Sc2MnAgC (P4/mmm)

Sc2MnAgC was built from Sc2MnAuC (P4/mmm) by replacing Au by Ag.

We optimised the atoms and lattice with plane-wave PBEsol in VASP, keeping the symmetry. We then ran the hybrid HSE06 (our DFT code) on the result.

Computing times, on virtual CPUs of a shared AMD EPYC server
Method | k-points | One run
PBEsol (VASP) | 8×8×10 | not given
r2SCAN (our DFT code) | 8×8×10 | 1.8 min on 1 CPU
HSE06 (our DFT code) | 7×7×8 | 40 s on 6 CPUs
HSE03 (our DFT code) | 7×7×8 | 61 s on 6 CPUs
PBEsol+DMFT (w2dynamics) | 14×12×12 | not given
One run is the wall time to compute the 5-atom cell from scratch, at fixed geometry with those k-points, plus any analysis of its bands, orbitals and charges, which differs between methods. DMFT's k-points and times are for primitive cells, which can have fewer atoms, and one run covers its bands and all the iterations of its loop.

The formation energy's elemental references include diamond-cubic C and antiferromagnetic fcc Mn. The anisotropy is the energy with the spins across an axis, as a mean over such directions, less that with them along it. Here that axis is the crystal's main axis of symmetry. It is the spin-orbit part alone, with no dipolar or shape energy, for a perfectly ordered crystal at 0 K, from the magnetic force theorem on a finer k-mesh than the one listed (in the first method, 14×14×17). In tests on 17 metals, PBEsol gave the measured sign for 16, but came within a factor of two for only 10. HSE06 tends to make a metal's bands too wide and its moments too large, so a GGA is often nearer to measurement. Bulk Sc2MnAgC was computed with parallel spins. At its relaxed geometry under PBEsol, the lower of two antiparallel starts ends about 40 meV per magnetic atom lower, so the moment, gap and stability given are not the ground state's.

The crystal is tetragonal (P4/mmm). Its primitive cell in POSCAR format:
Sc2MnAgC
1.0
4.5408 0 0
0 4.5408 0
0 0 3.7131
C Sc Mn Ag
1 2 1 1
Direct
0 0 0.5
0 0.5 0.5
0.5 0 0.5
0 0 0
0.5 0.5 0

Property | Method and value
Formation energy (eV/atom) | PBEsol gives −0.343
Spin moment per atom (μB) | PBEsol gives 0.28, HSE06 gives 0.61
Volume per atom (Å³) | PBEsol gives 15.31
Magnetocrystalline anisotropy (positive for an easy axis), in meV/atom | PBEsol gives −0.090

It has no band gap in PBEsol, and the states at the Fermi level are mainly Mn d and Sc d. It has none in HSE06 or HSE03 either. In our DFT code, PBEsol gives a magnetocrystalline anisotropy (positive for an easy axis) of −0.119 meV/atom. LDA in our DFT code disagrees on the spin moment per atom, giving 0.00 μB. Dynamical mean-field theory (PBEsol+DMFT in w2dynamics; U = 6 eV and J = 0.76 eV on Mn d) describes the paramagnet at 600 K. Such results depend on U and J. The paramagnet is a metal whose quasiparticles are damped, so its mass enhancement is rough. It has a mass enhancement of 2.6 and unscreened d moments of up to 1.7 μB.

At 0 K, PBEsol finds no imaginary vibration at the zone centre.